Crystal record: MnSnPAs (I212121)

MnSnPAs was modelled from BeSnPAs (I212121) by replacing Be by Mn.

Method
We optimised the atoms and lattice with plane-wave PBEsol in our DFT code, keeping the symmetry. We then ran the hybrid HSE06 (our DFT code) and r2SCAN (VASP) on the result. For comparison we relaxed it with the machine-learned potential PET-OMat-S.

Computing times, on virtual CPUs of a shared Intel Xeon server
Method | k-points | One run
PBEsol (our DFT code) | 10×10×10 | 97 s on 16 CPUs
r2SCAN (VASP) | 10×10×10 | not given
HSE12s (our DFT code) | 6×6×6 | 3.2 min on 12 CPUs
HSE06 (our DFT code) | 10×10×10 | 13 min on 16 CPUs
PET-OMat-S | n/a | under 1 s on 1 CPU
One run is the wall time to compute the 8-atom cell from scratch, at fixed geometry with those k-points, plus any analysis of its bands, orbitals and charges, which differs between methods.

The formation energy's elemental references include antiferromagnetic fcc Mn and orthorhombic P. HSE06 tends to make a metal's bands too wide and its moments too large, so a GGA is often nearer to measurement. The density of states is a broadened average over interpolated bands, and can be 20% or more from the value at the Fermi level itself. Bulk MnSnPAs was computed with parallel spins. At its relaxed geometry under PBEsol, the lower of two antiparallel starts ends about 75 meV per magnetic atom lower, so the moment, gap and stability given are not the ground state's. A review of the runs doubts the band gap, density of states, spin moment per atom and formation energy from HSE06 (our DFT code) and HSE12s (our DFT code), as the result may owe much to the strain of another method's geometry.

Structure
The crystal is orthorhombic (I212121). Its primitive cell in extended XYZ format, in Å:
8
Lattice="-3.0536 2.6387 5.5813 3.0536 -2.6387 5.5813 3.0536 2.6387 -5.5813" pbc="T T T"
Mn 0 3.958 1.619
Mn 0 1.319 3.963
P 1.402 2.639 2.791
P 1.652 2.639 -2.791
As -1.527 2.177 5.581
As 1.527 0.462 5.581
Sn 3.054 1.319 1.329
Sn 3.054 -1.319 4.252

Properties
Property | Method and value
Formation energy (eV/atom) | PBEsol gives 0.058, PET-OMat-S gives −0.005
Spin moment per atom (μB) | PBEsol gives 0.78, HSE06 gives 1.18, r2SCAN gives 0.98
Volume per atom (Å³) | PBEsol gives 22.49, PET-OMat-S gives 25.48
Bulk modulus (GPa) | PET-OMat-S gives 57
Density of states at E_F (states/eV per atom) | PBEsol gives 0.49, HSE06 gives 0.25, r2SCAN gives 0.51

It has no band gap in PBEsol. It has none in HSE06 either.

Stability
At 0 K, PET-OMat-S finds no imaginary vibration in a supercell of 64 atoms. In PBEsol it is unstable against its elements.